Relaxed structures: KFeMo2O8

One point defect at a time was put into KFeMo2O8: Mo vacancy; Fe-on-Mo antisite. The perfect cell has 36 atoms. Its lattice was held, and the atoms relaxed.

KFeMo2O8 (P-3), spin-polarized, relaxed in HSE06:
{"group": "P-3", "cell": {"a": 5.686, "c": 7.265}, "sites": [["Fe", "1a", 0, 0, 0], ["K", "1b", 0, 0, 0.5], ["Mo", "2d", "1/3", "2/3", 0.2387], ["O", "2d", "1/3", "2/3", 0.4734], ["O", "6g", 0.1625, 0.3253, 0.1634]]}

KFeMo2O8 (started in P-3), spin-polarized, relaxed in PBEsol:
{"group": "P-3m1", "cell": {"a": 5.681, "c": 7.064}, "sites": [["Fe", "1a", 0, 0, 0], ["K", "1b", 0, 0, 0.5], ["Mo", "2d", "1/3", "2/3", 0.2457], ["O", "2d", "1/3", "2/3", 0.4898], ["O", "6i", 0.1612, 0.3225, 0.1672]]}

KFeMo2O8 (started in P-3), spin-polarized, relaxed in r2SCAN:
{"group": "P-3m1", "cell": {"a": 5.686, "c": 7.05}, "sites": [["Fe", "1a", 0, 0, 0], ["K", "1b", 0, 0, 0.5], ["Mo", "2d", "1/3", "2/3", 0.2475], ["O", "2d", "1/3", "2/3", 0.4918], ["O", "6i", 0.1617, 0.3234, 0.1684]]}

KFeMo2O8 (P-3), spin-polarized, relaxed in r2SCAN+rVV10:
{"group": "P-3", "cell": {"a": 5.665, "c": 6.916}, "sites": [["Fe", "1a", 0, 0, 0], ["K", "1b", 0, 0, 0.5], ["Mo", "2d", "1/3", "2/3", 0.2531], ["O", "2d", "1/3", "2/3", 0.5024], ["O", "6g", 0.161, 0.838, 0.1715]]}

A neutral Mo vacancy in KFeMo2O8 (P-3), 36-atom cell, spin-polarized, relaxed in PBEsol:
35
Lattice="5.6814 0 -7.0643 2.8407 -4.9203 7.0643 -2.8407 -4.9203 -7.0643" pbc="T T T"
K 3.009 -5.091 -10.647
O 1.29 -4.239 -8.373
O 4.046 -4.041 -8.212
O 3.005 -6.536 -8
Fe 2.598 -4.851 -7.183
Fe 5.615 -0.023 -6.965
O 5.529 -8.596 -5.956
O -1.356 -5.757 -5.99
O 2.739 -3.451 -5.858
O 1.575 -5.798 -5.828
O 5.264 -4.921 -5.838
O 4.399 -1.055 -5.812
O 5.895 -5.951 -5.483
Mo 0.046 -6.587 -5.304
Mo 2.839 -1.741 -5.321
O -0.065 -6.449 -3.587
O 2.75 -1.723 -3.598
O 2.558 -8.146 -3.468
K 2.634 -4.791 -3.426
O 0.023 -3.307 -3.304
O 5.684 -3.16 -3.309
Mo 2.669 -8.184 -1.754
Mo -0.064 -3.297 -1.585
Mo 5.66 -3.282 -1.591
O 1.214 -8.985 -1.153
O 2.848 -6.51 -1.194
O 7.002 -4.346 -1.11
O 4.106 -4.015 -1.14
O 0.007 -1.599 -1.088
O 1.343 -4.217 -0.986
Fe 2.778 -4.956 0.105
O 4.314 -5.727 1.105
O 2.865 -3.389 1.318
O 1.693 -5.906 1.369
K 2.914 -5.026 3.59

A neutral Mo vacancy in KFeMo2O8 (P-3), 36-atom cell, spin-polarized, relaxed in r2SCAN:
35
Lattice="5.6858 0 -7.0503 2.8429 -4.924 7.0503 -2.8429 -4.924 -7.0503" pbc="T T T"
Fe 2.778 -4.928 -14.002
K 2.945 -5.061 -10.617
O 1.29 -4.291 -8.312
O 4.044 -4.008 -8.227
O 3.069 -6.556 -7.989
Fe 2.656 -4.87 -7.137
O 5.491 -8.571 -5.977
O -1.343 -5.698 -5.932
O 5.229 -4.928 -5.926
O 1.596 -5.847 -5.804
O 2.717 -3.439 -5.825
O 4.365 -1.044 -5.819
O 5.871 -5.936 -5.469
Mo 0.04 -6.582 -5.278
Mo 2.82 -1.728 -5.29
O -0.046 -6.47 -3.561
O 2.781 -1.705 -3.57
O 2.643 -8.153 -3.446
K 2.742 -4.849 -3.439
O 0.009 -3.261 -3.327
O 5.648 -3.172 -3.308
Mo 2.703 -8.209 -1.732
Mo -0.05 -3.304 -1.611
Mo 5.676 -3.289 -1.593
O 1.217 -8.981 -1.173
O 2.898 -6.542 -1.152
O 7.007 -4.386 -1.162
O 1.356 -4.265 -1.068
O 4.125 -4.001 -1.097
O 0.068 -1.627 -1.065
Fe 2.761 -4.95 0.098
O 4.273 -5.72 1.166
O 2.788 -3.375 1.31
O 1.609 -5.919 1.371
K 2.884 -5.039 3.586

A neutral Mo vacancy in KFeMo2O8 (P-3), 36-atom cell, spin-polarized, relaxed in r2SCAN+rVV10:
35
Lattice="5.6653 0 -6.9164 2.8326 -4.9063 6.9164 -2.8326 -4.9063 -6.9164" pbc="T T T"
Fe 2.772 -4.908 -13.728
K 2.887 -5.032 -10.4
O 1.282 -4.329 -8.126
O 4.009 -3.94 -8.122
O 3.132 -6.533 -7.851
Fe 2.703 -4.864 -6.976
O 5.428 -8.526 -5.853
O 5.138 -4.887 -5.901
O -1.316 -5.618 -5.774
O 1.627 -5.871 -5.67
O 2.679 -3.423 -5.678
O 4.337 -1.047 -5.706
O 5.769 -5.913 -5.429
Mo 0.047 -6.551 -5.142
Mo 2.794 -1.713 -5.146
O 2.687 -8.138 -3.414
O -0.024 -6.457 -3.424
K 2.835 -4.887 -3.384
O 2.793 -1.682 -3.426
O 0.019 -3.198 -3.336
O 5.612 -3.171 -3.294
Mo 2.718 -8.199 -1.697
Mo -0.036 -3.289 -1.622
Mo 5.669 -3.278 -1.577
O 1.201 -8.926 -1.159
O 6.975 -4.414 -1.172
O 2.945 -6.535 -1.114
O 1.352 -4.3 -1.115
O 4.112 -3.955 -1.054
O 0.132 -1.633 -1.03
Fe 2.738 -4.926 0.094
O 4.224 -5.682 1.204
O 1.513 -5.888 1.34
O 2.715 -3.354 1.298
K 2.843 -5.021 3.522

A neutral Fe-on-Mo antisite in KFeMo2O8 (P-3), 36-atom cell, spin-polarized, relaxed in HSE06:
{"group": "R3", "cell": {"a": 9.849, "c": 21.796}, "sites": [["Fe", "3a", 0, 0, 0.2584], ["Fe", "9b", 0.0002, 0.3296, 0.3327], ["K", "9b", 0.024, 0.3556, 0.8348], ["Mo", "3a", 0, 0, 0.587], ["Mo", "3a", 0, 0, 0.9201], ["Mo", "9b", 0.0002, 0.668, 0.7447], ["O", "3a", 0, 0, 0.1854], ["O", "3a", 0, 0, 0.509], ["O", "3a", 0, 0, 0.8422], ["O", "9b", 0.0002, 0.4938, 0.0555], ["O", "9b", 0.0005, 0.4973, 0.3839], ["O", "9b", 0.0006, 0.1592, 0.2814], ["O", "9b", 0.0009, 0.4967, 0.7208], ["O", "9b", 0.0078, 0.1758, 0.9446], ["O", "9b", 0.0102, 0.6731, 0.8228], ["O", "9b", 0.1664, 0.49, 0.2781]]}

A neutral Fe-on-Mo antisite in KFeMo2O8 (P-3), 36-atom cell, spin-polarized, relaxed in PBEsol:
{"group": "R3", "cell": {"a": 9.841, "c": 21.193}, "sites": [["Fe", "3a", 0, 0, 0.592], ["Fe", "9b", 0.0002, 0.3278, 0.6652], ["K", "9b", 0.0263, 0.357, 0.1676], ["Mo", "3a", 0, 0, 0.2509], ["Mo", "3a", 0, 0, 0.9177], ["Mo", "9b", 0.0014, 0.6697, 0.0797], ["O", "3a", 0, 0, 0.1698], ["O", "3a", 0, 0, 0.5157], ["O", "3a", 0, 0, 0.8367], ["O", "9b", 0.0006, 0.1623, 0.6168], ["O", "9b", 0.0008, 0.4953, 0.7168], ["O", "9b", 0.0022, 0.4966, 0.0554], ["O", "9b", 0.0082, 0.1775, 0.2763], ["O", "9b", 0.0144, 0.6769, 0.1608], ["O", "9b", 0.1592, 0.3347, 0.724], ["O", "9b", 0.1655, 0.4879, 0.6097]]}

A neutral Fe-on-Mo antisite in KFeMo2O8 (P-3), 36-atom cell, spin-polarized, relaxed in r2SCAN:
{"group": "R3", "cell": {"a": 9.848, "c": 21.151}, "sites": [["Fe", "3a", 0, 0, 0.2569], ["Fe", "9b", 0, 0.3286, 0.3323], ["K", "9b", 0.0231, 0.3547, 0.8342], ["Mo", "3a", 0, 0, 0.5839], ["Mo", "3a", 0, 0, 0.917], ["Mo", "9b", 0.0004, 0.6688, 0.7474], ["O", "3a", 0, 0, 0.1807], ["O", "3a", 0, 0, 0.5028], ["O", "3a", 0, 0, 0.8358], ["O", "9b", 0.0008, 0.4962, 0.3849], ["O", "9b", 0.0011, 0.161, 0.2814], ["O", "9b", 0.0013, 0.4965, 0.7224], ["O", "9b", 0.008, 0.1769, 0.9427], ["O", "9b", 0.0112, 0.6744, 0.8286], ["O", "9b", 0.159, 0.334, 0.391], ["O", "9b", 0.1657, 0.4886, 0.2762]]}

A neutral Fe-on-Mo antisite in KFeMo2O8 (P-3), 36-atom cell, spin-polarized, relaxed in r2SCAN+rVV10:
{"group": "R3", "cell": {"a": 9.813, "c": 20.749}, "sites": [["Fe", "3a", 0, 0, 0.2552], ["Fe", "9b", 0.0048, 0.338, 0.9989], ["K", "9b", 0.0225, 0.354, 0.834], ["Mo", "3a", 0, 0, 0.582], ["Mo", "3a", 0, 0, 0.9151], ["Mo", "9b", 0.0022, 0.6667, 0.4159], ["O", "3a", 0, 0, 0.1776], ["O", "3a", 0, 0, 0.4992], ["O", "3a", 0, 0, 0.8323], ["O", "9b", 0.0034, 0.1623, 0.2806], ["O", "9b", 0.0096, 0.1778, 0.9416], ["O", "9b", 0.0105, 0.6742, 0.832], ["O", "9b", 0.1593, 0.3362, 0.3922], ["O", "9b", 0.163, 0.3345, 0.7192], ["O", "9b", 0.1631, 0.3343, 0.0567], ["O", "9b", 0.1647, 0.4891, 0.275]]}
